Relaxed structures: Ni4B3

Biaxial strain was applied to Ni4B3 in the (001) plane. Positive strain is tensile. The atoms and the rest of the lattice relaxed, so that the only stress is the imposed one.

Ni4B3 (C2/c), relaxed in LDA (VASP):
{"group": "C2/c", "cell": {"a": 6.261, "b": 4.788, "c": 7.71, "beta": 101.91}, "sites": [["B", "4e", 0, 0.0745, 0.75], ["B", "8f", 0.235, 0.0757, 0.9402], ["Ni", "8f", 0.0448, 0.2477, 0.4923], ["Ni", "8f", 0.2041, 0.4291, 0.7904]]}

Ni4B3 (C2/c), relaxed in r2SCAN (VASP):
{"group": "C2/c", "cell": {"a": 6.308, "b": 4.853, "c": 7.792, "beta": 101.82}, "sites": [["B", "4e", 0, 0.08, 0.75], ["B", "8f", 0.2352, 0.076, 0.9399], ["Ni", "8f", 0.0453, 0.2478, 0.4951], ["Ni", "8f", 0.2063, 0.4293, 0.7912]]}

Ni4B3 (C2/c), -2% biaxial strain in the (001) plane, relaxed in LDA (VASP):
{"group": "C2/c", "cell": {"a": 6.136, "b": 4.693, "c": 7.849, "beta": 101.47}, "sites": [["B", "4e", 0, 0.0742, 0.75], ["B", "8f", 0.2355, 0.0748, 0.9386], ["Ni", "8f", 0.0457, 0.2486, 0.4965], ["Ni", "8f", 0.2043, 0.4326, 0.7923]]}

Ni4B3 (C2/c), -2% biaxial strain in the (001) plane, relaxed in PBE (CP2K):
{"group": "C2/c", "cell": {"a": 6.268, "b": 4.794, "c": 7.988, "beta": 101.93}, "sites": [["B", "4e", 0, 0.0755, 0.75], ["B", "8f", 0.234, 0.0769, 0.939], ["Ni", "8f", 0.0456, 0.2488, 0.4939], ["Ni", "8f", 0.2054, 0.4322, 0.7912]]}

Ni4B3 (C2/c), -1% biaxial strain in the (001) plane, relaxed in LDA (VASP):
{"group": "C2/c", "cell": {"a": 6.198, "b": 4.741, "c": 7.779, "beta": 101.69}, "sites": [["B", "4e", 0, 0.0744, 0.75], ["B", "8f", 0.2353, 0.0752, 0.9394], ["Ni", "8f", 0.0453, 0.2482, 0.4945], ["Ni", "8f", 0.2043, 0.4308, 0.7914]]}

Ni4B3 (C2/c), -1% biaxial strain in the (001) plane, relaxed in PBE (CP2K):
{"group": "C2/c", "cell": {"a": 6.332, "b": 4.843, "c": 7.918, "beta": 102.14}, "sites": [["B", "4e", 0, 0.0764, 0.75], ["B", "8f", 0.2337, 0.0775, 0.9397], ["Ni", "8f", 0.0453, 0.2485, 0.4925], ["Ni", "8f", 0.2055, 0.4309, 0.7904]]}

Ni4B3 (C2/c), +1% biaxial strain in the (001) plane, relaxed in LDA (VASP):
{"group": "C2/c", "cell": {"a": 6.324, "b": 4.836, "c": 7.643, "beta": 102.09}, "sites": [["B", "4e", 0, 0.0746, 0.75], ["B", "8f", 0.2346, 0.0765, 0.9408], ["Ni", "8f", 0.0443, 0.2471, 0.4898], ["Ni", "8f", 0.2038, 0.4273, 0.7893]]}

Ni4B3 (C2/c), +1% biaxial strain in the (001) plane, relaxed in PBE (CP2K):
{"group": "C2/c", "cell": {"a": 6.459, "b": 4.941, "c": 7.775, "beta": 102.64}, "sites": [["B", "4e", 0, 0.076, 0.75], ["B", "8f", 0.2325, 0.0799, 0.941], ["Ni", "8f", 0.0447, 0.247, 0.4865], ["Ni", "8f", 0.204, 0.4281, 0.7878]]}

Ni4B3 (C2/c), +2% biaxial strain in the (001) plane, relaxed in LDA (VASP):
{"group": "C2/c", "cell": {"a": 6.386, "b": 4.884, "c": 7.574, "beta": 102.27}, "sites": [["B", "4e", 0, 0.0744, 0.75], ["B", "8f", 0.234, 0.0776, 0.9415], ["Ni", "8f", 0.0436, 0.2464, 0.4866], ["Ni", "8f", 0.2032, 0.4254, 0.7878]]}

Ni4B3 (C2/c), +2% biaxial strain in the (001) plane, relaxed in r2SCAN (VASP):
{"group": "C2/c", "cell": {"a": 6.433, "b": 4.95, "c": 7.665, "beta": 102.18}, "sites": [["B", "4e", 0, 0.0805, 0.75], ["B", "8f", 0.2341, 0.0777, 0.9407], ["Ni", "8f", 0.0443, 0.2465, 0.4907], ["Ni", "8f", 0.2058, 0.4265, 0.7893]]}

Ni4B3 (C2/c), +2% biaxial strain in the (001) plane, relaxed in PBE (CP2K):
{"group": "C2/c", "cell": {"a": 6.523, "b": 4.99, "c": 7.707, "beta": 102.81}, "sites": [["B", "4e", 0, 0.0765, 0.75], ["B", "8f", 0.2317, 0.0811, 0.9414], ["Ni", "8f", 0.0442, 0.2463, 0.4839], ["Ni", "8f", 0.2035, 0.4267, 0.7865]]}

Ni4B3 (C2/c), +2% biaxial strain in the (001) plane, other dimensions held, relaxed in LDA (VASP):
{"group": "C2/c", "cell": {"a": 6.386, "b": 4.884, "c": 7.717, "beta": 102.14}, "sites": [["B", "4e", 0, 0.0814, 0.75], ["B", "8f", 0.2343, 0.076, 0.9401], ["Ni", "8f", 0.0447, 0.2473, 0.494], ["Ni", "8f", 0.2064, 0.4279, 0.7908]]}

Ni4B3 (C2/c), +2% biaxial strain in the (001) plane, other dimensions held, relaxed in PBE (CP2K):
{"group": "C2/c", "cell": {"a": 6.523, "b": 4.99, "c": 7.853, "beta": 102.65}, "sites": [["B", "4e", 0, 0.0849, 0.75], ["B", "8f", 0.2319, 0.0794, 0.9397], ["Ni", "8f", 0.0451, 0.2476, 0.4923], ["Ni", "8f", 0.2071, 0.4305, 0.7901]]}
